GdTbP2O8 (I-4m2)

The starting structure is Materials Project mp-1217539.

VASP relaxed the atoms and the lattice in PBE+U, with PBE PAW potentials (O, P, Gd, Tb_3), a 520 eV cutoff, Gaussian smearing of 0.05 eV, U = 6 eV on Gd f and 5×5×5 k-points along the computed cell's own vectors. The spins are collinear and spin–orbit coupling is left out, so no moment has an orbital part. An atom's moment is the part within a sphere round it, so the atoms' moments needn't add up to the cell's. In a test, a search of spin orders like the one below ended with antiparallel spins for three in four known antiferromagnets, and with parallel ones for seven in eight ferromagnets.

Computing times, on virtual CPUs of a shared Intel Xeon server
Method | k-points | Work | Runs | Total CPU time
PBE+U (VASP) | 5×5×5 | 1 cell of 12 atoms, relaxed | 6 | 2.9 h
A total includes any relaxation, mostly from another method's geometry, and further runs for band edges, spin states, other properties or references, whose cells and meshes can differ.

The 4f electrons of Tb are frozen in the core, as in Tb³⁺, so no computed moment includes theirs. By Hund's rules the free ion has 9 μB, from spin and orbit together, and a crystal's field can lower that. The PBE+U formation energy is against the pure elements, each relaxed by the same method. It includes the fitted corrections of Wang et al. (2021) that the Materials Project uses: −0.687 eV for each O. In a test on known compounds, such values lay typically 0.05 eV per atom from measured enthalpies, and over 0.18 in one case of ten. It doesn't show whether the crystal is stable against other compounds.

Net spin moment of the 12-atom cell, without the 4f electrons of Tb: PBE+U gives 7.00 μB
Formation energy: PBE+U gives −3.487 eV/atom
Volume: PBE+U gives 12.57 Å³ per atom

In PBE+U the state given has parallel spins, and a gap at the computed k-points. Its spins started with sizes of 7 μB on Gd. The crystal was first relaxed from a start with parallel spins, and two other patterns of signs were then tried at that geometry. The first state is the one given. The nearest other had antiparallel spins that cancel, and lay within 1 meV per atom of Gd of it, above or below. So small a difference leaves the true order open. The relaxation kept the symmetry of the atoms and their starting spins. Any distortions of under 0.02 Å were then averaged out.

The crystal is tetragonal, I-4m2 (No. 119), with a = 7.026 Å, c = 6.111 Å. These and the sites are of the conventional cell, and the computed one has 12 atoms.

Element | Site | Position | Spin moment in PBE+U, without the 4f electrons of Tb (μB)
O | 8i | 0, 0.3275, 0.0905 | 0.00
O | 8i | 0.1742, 0, 0.3425 | 0.00
P | 2c | 0, 1/2, 1/4 | 0.00
P | 2b | 0, 0, 1/2 | 0.00
Gd | 2a | 0, 0, 0 | 6.84
Tb | 2d | 1/2, 0, 1/4 | 0.00